Computed properties of SrYCuS2Se (Cmcm)

The starting structure is a calculated one from the Open Quantum Materials Database.

How was it computed?
We optimised the atoms and lattice with plane-wave r2SCAN in VASP, keeping the symmetry. We then ran the hybrid HSE06 (VASP) on the result. For comparison we relaxed it with PBEsol (GPAW).

Computing times, on virtual CPUs of a shared Intel Xeon server
Method | k-points | One run
r2SCAN (VASP) | 7×7×3 | not given
r2SCAN (GPAW) | 7×7×3 | 16 min on 8 CPUs
PBEsol (GPAW) | 7×7×3 | 4.5 min on 6 CPUs
SCAN (GPAW) | 7×7×3 | 15 min on 8 CPUs
SCAN0 (VASP) | 4×4×1 | not given
HSE06 (VASP) | 4×4×1 | not given
One run is the wall time to compute the 12-atom cell from scratch, at fixed geometry with those k-points, plus any analysis of its bands, orbitals and charges, which differs between methods.

A machine-learned potential finds that this structure, once disturbed, distorts and gains at least 7 meV per atom. The formation energy's elemental references include the S8 molecule.

Where are the atoms?
The crystal is orthorhombic (Cmcm). Its primitive cell in extended XYZ format, in Å:
12
Lattice="1.9877 -6.6438 0 1.9877 6.6438 0 0 0 10.5134" pbc="T T T"
S 1.988 -1.741 6.025
S 1.988 1.741 4.489
S 1.988 1.741 0.768
S 1.988 -1.741 9.745
Cu 1.988 0.371 2.628
Cu 1.988 -0.371 7.885
Se 1.988 5.523 2.628
Se 1.988 -5.523 7.885
Sr 1.988 -3.481 2.628
Sr 1.988 3.481 7.885
Y 0 0 0
Y 0 0 5.257

What is known of its stability?
At 0 K, the machine-learned potential PET-OMat-S finds it unstable against strain.

What does the calculation predict?
Method | Band gap (eV) | Formation energy (eV/atom) | Volume per atom (Å³) | Harmonic-mean electron mass (m_e)
r2SCAN | 1.50 | −1.901 | 23.14 | 0.718
HSE06 | 2.14 | n/a | n/a | n/a
PBEsol | 1.10 | −1.692 | 22.28 | 0.770

In r2SCAN the gap is indirect; the valence edge is mainly Cu d and Se p. SCAN0 typically makes a semiconductor's gap 0.7 eV too wide. The hybrid SCAN0 in the program VASP disagrees on the band gap, giving 3.03 eV.